Relaxed structures: Ba3Cr2O8

In Ba3Cr2O8, one Ba atom in 6 (6-fold site) was replaced by Ca, Sr or La. All runs used one cell of 26 atoms, in which the atoms and the lattice relaxed.

Ba3Cr2O8 (R-3m), spin-polarized, relaxed in r2SCAN:
{"group": "R-3m", "cell": {"a": 5.743, "c": 21.381}, "sites": [["Ba", "3a", 0, 0, 0], ["Ba", "6c", 0, 0, 0.206], ["Cr", "6c", 0, 0, 0.4071], ["O", "6c", 0, 0, 0.3285], ["O", "18h", 0.012, 0.506, 0.2322]]}

Ca substituting for Ba (6-fold site) in Ba3Cr2O8 (R-3m), 1 in 6, spin-polarized, relaxed in r2SCAN:
{"group": "C2", "cell": {"a": 9.921, "b": 5.682, "c": 14.486, "beta": 104.14}, "sites": [["Ba", "2b", 0, 0.4818, 0.5], ["Ba", "4c", 0.0974, 0.003, 0.3045], ["Ba", "4c", 0.1101, 0.5035, 0.8136], ["Ca", "2a", 0, 0.0611, 0], ["Cr", "4c", 0.1945, 0.491, 0.1008], ["Cr", "4c", 0.206, 0.0071, 0.6111], ["O", "4c", 0.1179, 0.5038, 0.3461], ["O", "4c", 0.1281, 0.9945, 0.8601], ["O", "4c", 0.1285, 0.7548, 0.1244], ["O", "4c", 0.1288, 0.267, 0.1556], ["O", "4c", 0.1409, 0.7604, 0.6493], ["O", "4c", 0.1422, 0.2446, 0.659], ["O", "4c", 0.1507, 0.3961, 0.9881], ["O", "4c", 0.1627, 0.0475, 0.4926]]}

Ca substituting for Ba (6-fold site) in Ba3Cr2O8 (R-3m), 1 in 6, spin-polarized, relaxed in PBEsol:
{"group": "C2", "cell": {"a": 9.837, "b": 5.628, "c": 14.36, "beta": 104.05}, "sites": [["Ba", "2b", 0, 0.4875, 0.5], ["Ba", "4c", 0.0976, 0.0031, 0.3052], ["Ba", "4c", 0.1093, 0.5046, 0.8133], ["Ca", "2a", 0, 0.0635, 0], ["Cr", "4c", 0.1951, 0.4919, 0.1018], ["Cr", "4c", 0.2061, 0.0078, 0.6115], ["O", "4c", 0.1166, 0.5073, 0.346], ["O", "4c", 0.124, 0.7547, 0.1241], ["O", "4c", 0.1273, 0.9932, 0.8583], ["O", "4c", 0.1295, 0.2638, 0.1562], ["O", "4c", 0.1385, 0.7599, 0.6499], ["O", "4c", 0.1428, 0.2478, 0.6597], ["O", "4c", 0.1506, 0.4008, 0.9872], ["O", "4c", 0.1619, 0.0344, 0.4912]]}

Sr substituting for Ba (6-fold site) in Ba3Cr2O8 (R-3m), 1 in 6, spin-polarized, relaxed in r2SCAN:
26
Lattice="-2.8664 -4.9594 0.0185 5.7279 0.0028 -0.0182 -0.0433 3.2784 14.1293" pbc="T T T"
Sr 0.117 -0.227 0.016
O -0.178 -2.92 0.17
Cr 2.811 -1.632 1.493
O 2.866 -3.273 1.932
O 4.228 -0.857 2.051
O 1.441 -0.89 2.201
Ba -0.035 -3.326 2.695
Ba -0.037 -0.017 4.345
O -1.519 -2.465 4.875
O 1.439 -2.459 4.92
O 2.814 -0.079 4.975
Cr 2.837 -1.685 5.515
O 0.075 -0.226 6.981
Ba -0.099 -3.213 7.09
O 2.955 -1.871 7.181
Cr -0.023 -0.033 8.647
O 1.347 0.788 9.241
O 4.325 0.793 9.169
O -0.037 -1.609 9.306
Ba 2.831 -1.667 9.817
Ba 2.834 1.634 11.467
O -0.013 1.573 11.961
O -1.436 -0.823 12.111
O 1.338 -0.853 12.23
Cr -0.056 0.016 12.669
O 2.554 1.962 13.992

Sr substituting for Ba (6-fold site) in Ba3Cr2O8 (R-3m), 1 in 6, spin-polarized, relaxed in PBEsol:
26
Lattice="-2.8423 -4.9108 0.011 5.6738 0.0063 -0.0109 -0.0233 3.2561 14.0167" pbc="T T T"
Sr 0.116 -0.226 0.016
O -0.154 -2.929 0.181
Cr 2.789 -1.614 1.494
O 2.818 -3.257 1.925
O 4.192 -0.826 2.049
O 1.426 -0.865 2.195
Ba -0.025 -3.293 2.677
Ba -0.032 -0.012 4.315
O -1.49 -2.451 4.829
O 1.433 -2.457 4.878
O 2.813 -0.055 4.923
Cr 2.818 -1.663 5.468
O 0.037 -0.14 6.904
Ba -0.066 -3.213 7.03
O 2.885 -1.765 7.145
Cr -0.013 -0.027 8.581
O 4.271 0.787 9.117
O -0.018 -1.602 9.232
O 1.367 0.775 9.168
Ba 2.814 -1.639 9.733
Ba 2.82 1.619 11.372
O -0.008 1.576 11.854
O -1.424 -0.799 12
O 1.368 -0.824 12.124
Cr -0.04 0.021 12.555
O 2.571 1.914 13.867

La substituting for Ba (6-fold site) in Ba3Cr2O8 (R-3m), 1 in 6, spin-polarized, relaxed in r2SCAN:
26
Lattice="-2.8619 -4.9572 0.0005 5.7397 -0.0091 0.0219 0.0484 3.2755 14.0335" pbc="T T T"
O -0.369 -3.813 0.185
Cr 2.866 -1.701 1.454
O 4.318 -0.822 1.778
O 1.431 -0.891 1.992
O 2.967 -3.287 2.178
Ba 0.04 -3.281 2.639
Ba 0.04 0.008 4.273
O 2.909 -0.059 4.798
O 1.544 -2.457 4.947
O -1.446 -2.437 4.863
Cr 2.923 -1.626 5.475
O 0.18 0.227 6.915
Ba 2.839 1.546 7.026
O 3.02 -1.413 7.138
Cr 0.047 0.034 8.578
O 0.016 -1.575 9.106
O 4.391 0.802 9.19
O 1.411 0.806 9.254
Ba 2.906 -1.646 9.78
Ba 2.92 1.669 11.413
O -1.415 -0.76 11.876
O 1.428 -0.892 12.063
O 0.041 1.647 12.275
Cr 0.01 -0.051 12.599
O 2.653 1.049 13.869
La 3.079 -1.417 14.051

La substituting for Ba (6-fold site) in Ba3Cr2O8 (R-3m), 1 in 6, spin-polarized, relaxed in PBEsol:
26
Lattice="-2.8347 -4.9098 -0.0001 5.6853 -0.0092 0.0196 0.0428 3.2486 13.9123" pbc="T T T"
O -0.374 -3.771 0.194
Cr 2.84 -1.68 1.441
O 4.295 -0.816 1.756
O 1.412 -0.877 1.982
O 2.921 -3.263 2.161
Ba 0.04 -3.243 2.624
Ba 0.039 0.01 4.248
O 2.887 -0.04 4.743
O -1.408 -2.401 4.815
O 1.504 -2.422 4.893
Cr 2.895 -1.606 5.418
O 0.142 0.174 6.838
Ba 2.822 1.56 6.964
O 2.964 -1.455 7.091
Cr 0.044 0.04 8.511
O 0.033 -1.573 9.036
O 4.342 0.826 9.113
O 1.404 0.816 9.186
Ba 2.871 -1.625 9.681
Ba 2.889 1.658 11.305
O -1.404 -0.765 11.767
O 1.417 -0.879 11.947
O 0.028 1.648 12.172
Cr 0.007 -0.045 12.488
O 2.638 1.036 13.735
La 3.045 -1.395 13.93
